Relaxed structures: SrGe2

One point defect at a time was put into SrGe2: Ge vacancy; Sr vacancy; Sr interstitial. The perfect cell has 27 atoms. Its lattice was held, and the atoms relaxed.

A neutral Ge vacancy in SrGe2 (P-3m1), 27-atom cell, relaxed in PBEsol (GPAW):
{"group": "R3m", "cell": {"a": 12.362, "c": 15.171}, "sites": [["Ge", "3a", 0, 0, 0.6386], ["Ge", "3a", 0, 0, 0.9776], ["Ge", "9b", 0.0973, 0.1946, 0.2665], ["Ge", "9b", 0.1098, 0.5549, 0.2429], ["Ge", "9b", 0.1101, 0.2201, 0.9128], ["Ge", "18c", 0.0033, 0.3335, 0.3029], ["Sr", "9b", 0.2182, 0.4364, 0.1118], ["Sr", "9b", 0.221, 0.4419, 0.4404], ["Sr", "9b", 0.2216, 0.4431, 0.7779]]}

A neutral Sr vacancy in SrGe2 (P-3m1), 27-atom cell, relaxed in PBEsol (GPAW):
{"group": "R-3m", "cell": {"a": 12.362, "c": 15.171}, "sites": [["Ge", "18h", 0.1094, 0.2188, 0.8655], ["Ge", "18h", 0.11, 0.555, 0.198], ["Ge", "18h", 0.1108, 0.2216, 0.199], ["Sr", "6c", 0, 0, 0.3352], ["Sr", "18f", 0, 0.3288, 0]]}

A neutral Sr interstitial in SrGe2 (P-3m1), 27-atom cell, relaxed in PBEsol (GPAW):
28
Lattice="6.1812 -3.5687 5.057 0 -7.1374 -5.057 6.1812 3.5687 -5.057" pbc="T T T"
Sr 6.121 -3.489 -9.939
Ge 4.171 -4.821 -8.298
Ge 6.32 -1.027 -8.103
Ge 7.975 -4.956 -7.819
Sr 2.477 -4.956 -5.737
Sr 8.062 -0.002 -5.179
Sr 6.216 -3.569 -5.057
Sr 8.062 -7.136 -4.935
Sr 2.477 -2.182 -4.377
Sr 4.241 -7.47 -4.314
Ge 10.145 -1.07 -3.171
Ge 5.79 -1.045 -3.239
Ge 8.232 -4.706 -2.957
Ge 4.124 -4.674 -2.904
Ge 6.305 -8.688 -2.555
Ge 7.975 -2.182 -2.295
Ge 10.304 -6.032 -2.154
Ge 2.051 -6 -2.101
Ge 6.32 -6.11 -2.011
Ge 10.145 1.07 -1.886
Ge 4.172 -2.317 -1.816
Ge 5.79 1.045 -1.818
Ge 2.249 -0.756 -1.58
Sr 10.422 -3.237 -0.743
Sr 6.122 -3.648 -0.175
Sr 4.13 -7.137 0
Ge 8.431 -2.812 1.58
Ge 6.305 -5.587 2.556
